Magnetic moments of Mn3VGeO7 (P63)

The starting structure is that of Mn4SiO7 (P63), with the Mn on one of its sites replaced by V, and Si replaced by Ge.

Method
VASP relaxed the atoms and the lattice in PBE+U, with PBE PAW potentials (O, V_pv, Mn_pv, Ge_d), a 520 eV cutoff, Gaussian smearing of 0.05 eV, U = 3.25 eV on V d, U = 3.9 eV on Mn d and 3×3×5 k-points along the computed cell's own vectors. r2SCAN was run once at that geometry, with no U, from the same starting spins. The spins are collinear and spin–orbit coupling is left out, so no moment has an orbital part. An atom's moment is the part within a sphere round it, so the atoms' moments needn't add up to the cell's. In a test, such moments on V to Ni lay typically 0.2 to 0.4 μB from measured ordered moments. In a test, a search of spin orders like the one below ended with antiparallel spins for three in four known antiferromagnets, and with parallel ones for seven in eight ferromagnets.

Computing times, on virtual CPUs of a shared Intel Xeon server
Method | k-points | Work | Runs | Total CPU time
PBE+U (VASP) | 3×3×5 | 1 cell of 24 atoms, relaxed | 7 | 2.3 h
r2SCAN (VASP) | 3×3×5 | 1 cell of 24 atoms, fixed geometry | 1 | 56 min
A total includes any relaxation, mostly from another method's geometry, and further runs for band edges, spin states, other properties or references, whose cells and meshes can differ.

The PBE+U formation energy is against the pure elements, each relaxed by the same method but with no U on V or Mn. It includes the fitted corrections of Wang et al. (2021) that the Materials Project uses: −0.687 eV for each O, −1.700 eV for each V and −1.668 eV for each Mn. In a test on known compounds, such values lay typically 0.05 eV per atom from measured enthalpies, and over 0.18 in one case of ten. It doesn't show whether the crystal is stable against other compounds.

Structure
The crystal is hexagonal (P63). Its 24-atom cell in extended XYZ format, in Å:
24
Lattice="8.2616 0 0 -4.1308 7.1548 0 0 0 4.9815" pbc="T T T"
O 4.131 2.385 1.021
O 0 4.77 3.512
O -2.638 6.773 3.673
O 4.547 5.672 1.182
O 1.076 1.102 1.182
O 3.054 6.053 3.673
O -0.416 1.483 3.673
O 6.769 0.381 1.182
O -0.542 6.283 1.078
O 5.17 3.611 3.569
O 2.549 2.672 3.569
O 1.582 4.483 1.078
O 4.673 0.872 3.569
O -1.039 3.544 1.078
V 0 0 2.419
V 0 0 4.91
Mn 3.379 4.235 4.954
Mn 2.905 0.809 4.954
Mn 6.109 2.111 4.954
Mn -1.978 5.043 2.463
Mn 1.226 6.346 2.463
Mn 0.752 2.92 2.463
Ge 0 4.77 0.286
Ge 4.131 2.385 2.777

Spin moments in μB, in the same order of atoms:
PBE+U: 0.04 −0.04 0.00 0.00 0.00 0.00 0.00 0.00 −0.01 0.01 0.01 −0.01 0.01 −0.01 1.02 −1.02 4.61 4.61 4.61 −4.61 −4.61 −4.61 0.00 0.00
r2SCAN: 0.07 −0.07 0.00 0.00 0.00 0.00 0.00 0.00 −0.02 0.02 0.02 −0.02 0.02 −0.02 0.98 −0.98 4.50 4.50 4.50 −4.50 −4.50 −4.50 0.00 0.00

Results
Net spin moment of the 24-atom cell: PBE+U gives 0.00 μB, r2SCAN gives 0.00 μB
Formation energy: PBE+U gives −2.160 eV/atom
Volume: PBE+U gives 12.27 Å³ per atom

In PBE+U the state given has antiparallel spins that cancel, and a gap at the computed k-points. Its spins started with sizes of 3 μB on V and 5 μB on Mn. The crystal was first relaxed from a start with parallel spins, and two other patterns of signs were then tried at that geometry. The lower lay 91 meV per atom of Mn or V below the first state, so it was relaxed in its turn and is the one given. The first had parallel spins, with a net moment of 32.00 μB for this cell. An order that wasn't tried may lie lower. The relaxation kept the symmetry of the atoms and their starting spins. Any distortions of under 0.02 Å were then averaged out.